Relaxed structures: V2CrB6

In V2CrB6, one V atom in 12 was replaced by Zr, Nb or Ta. All runs used one cell of 54 atoms, in which the atoms and the lattice relaxed.

V2CrB6 (P6/mmm), spin-polarized, relaxed in r2SCAN:
{"group": "P6/mmm", "cell": {"a": 5.153, "c": 3.038}, "sites": [["B", "6k", 0, 0.3326, 0.5], ["Cr", "1a", 0, 0, 0], ["V", "2c", "1/3", "2/3", 0]]}

Zr substituting for V in V2CrB6 (P6/mmm), 1 in 12, spin-polarized, relaxed in r2SCAN:
{"group": "R32", "cell": {"a": 8.962, "c": 18.461}, "sites": [["B", "18f", 0.1075, 0.5542, 0.2532], ["B", "18f", 0.1076, 0.5542, 0.0798], ["B", "18f", 0.1103, 0.8892, 0.0833], ["B", "18f", 0.1105, 0.5558, 0.417], ["B", "18f", 0.1106, 0.8884, 0.9166], ["B", "18f", 0.1106, 0.889, 0.2501], ["Cr", "9d", 0, 0.6693, 0], ["Cr", "9e", 0, 0.6662, 0.5], ["V", "3a", 0, 0, 0], ["V", "6c", 0, 0, 0.1665], ["V", "6c", 0, 0, 0.3311], ["V", "9d", 0, 0.3313, 0], ["V", "9e", 0, 0.3343, 0.5], ["Zr", "3b", 0, 0, 0.5]]}

Zr substituting for V in V2CrB6 (P6/mmm), 1 in 12, spin-polarized, relaxed in PBEsol:
{"group": "R32", "cell": {"a": 8.931, "c": 18.169}, "sites": [["B", "18f", 0.1074, 0.5544, 0.2532], ["B", "18f", 0.1076, 0.5544, 0.0798], ["B", "18f", 0.1102, 0.889, 0.0834], ["B", "18f", 0.1103, 0.5559, 0.4171], ["B", "18f", 0.1105, 0.888, 0.9166], ["B", "18f", 0.1105, 0.8888, 0.25], ["Cr", "9d", 0, 0.6696, 0], ["Cr", "9e", 0, 0.6661, 0.5], ["V", "3a", 0, 0, 0], ["V", "6c", 0, 0, 0.1666], ["V", "6c", 0, 0, 0.3311], ["V", "9d", 0, 0.3312, 0], ["V", "9e", 0, 0.3338, 0.5], ["Zr", "3b", 0, 0, 0.5]]}

Nb substituting for V in V2CrB6 (P6/mmm), 1 in 12, spin-polarized, relaxed in r2SCAN:
{"group": "R32", "cell": {"a": 8.951, "c": 18.364}, "sites": [["B", "18f", 0.1085, 0.5547, 0.2523], ["B", "18f", 0.1085, 0.5547, 0.0809], ["B", "18f", 0.1104, 0.8889, 0.0833], ["B", "18f", 0.1106, 0.8888, 0.25], ["B", "18f", 0.1107, 0.5557, 0.417], ["B", "18f", 0.1108, 0.8884, 0.9166], ["Cr", "9d", 0, 0.668, 0], ["Cr", "9e", 0, 0.6668, 0.5], ["Nb", "3b", 0, 0, 0.5], ["V", "3a", 0, 0, 0], ["V", "6c", 0, 0, 0.1666], ["V", "6c", 0, 0, 0.3321], ["V", "9d", 0, 0.3322, 0], ["V", "9e", 0, 0.3333, 0.5]]}

Nb substituting for V in V2CrB6 (P6/mmm), 1 in 12, spin-polarized, relaxed in PBEsol:
{"group": "R32", "cell": {"a": 8.919, "c": 18.084}, "sites": [["B", "18f", 0.1084, 0.5548, 0.2523], ["B", "18f", 0.1084, 0.5549, 0.0808], ["B", "18f", 0.1103, 0.8888, 0.0833], ["B", "18f", 0.1104, 0.5559, 0.417], ["B", "18f", 0.1105, 0.8886, 0.2499], ["B", "18f", 0.1106, 0.8881, 0.9165], ["Cr", "9d", 0, 0.6682, 0], ["Cr", "9e", 0, 0.667, 0.5], ["Nb", "3b", 0, 0, 0.5], ["V", "3a", 0, 0, 0], ["V", "6c", 0, 0, 0.1666], ["V", "6c", 0, 0, 0.3321], ["V", "9d", 0, 0.332, 0], ["V", "9e", 0, 0.3329, 0.5]]}

Ta substituting for V in V2CrB6 (P6/mmm), 1 in 12, spin-polarized, relaxed in r2SCAN:
{"group": "R32", "cell": {"a": 8.949, "c": 18.36}, "sites": [["B", "18f", 0.1087, 0.5548, 0.2521], ["B", "18f", 0.1087, 0.5547, 0.0811], ["B", "18f", 0.1104, 0.8889, 0.0833], ["B", "18f", 0.1106, 0.8888, 0.2499], ["B", "18f", 0.1106, 0.5557, 0.417], ["B", "18f", 0.1108, 0.8884, 0.9166], ["Cr", "9d", 0, 0.6679, 0], ["Cr", "9e", 0, 0.6669, 0.5], ["Ta", "3b", 0, 0, 0.5], ["V", "3a", 0, 0, 0], ["V", "6c", 0, 0, 0.1665], ["V", "6c", 0, 0, 0.3319], ["V", "9d", 0, 0.3322, 0], ["V", "9e", 0, 0.3331, 0.5]]}

Ta substituting for V in V2CrB6 (P6/mmm), 1 in 12, spin-polarized, relaxed in PBEsol:
{"group": "R32", "cell": {"a": 8.918, "c": 18.085}, "sites": [["B", "18f", 0.1085, 0.5549, 0.2522], ["B", "18f", 0.1086, 0.5549, 0.0809], ["B", "18f", 0.1103, 0.8888, 0.0834], ["B", "18f", 0.1104, 0.5559, 0.4171], ["B", "18f", 0.1105, 0.8886, 0.2498], ["B", "18f", 0.1106, 0.8881, 0.9165], ["Cr", "9d", 0, 0.6683, 0], ["Cr", "9e", 0, 0.6671, 0.5], ["Ta", "3b", 0, 0, 0.5], ["V", "3a", 0, 0, 0], ["V", "6c", 0, 0, 0.1666], ["V", "6c", 0, 0, 0.3318], ["V", "9d", 0, 0.3321, 0], ["V", "9e", 0, 0.3328, 0.5]]}
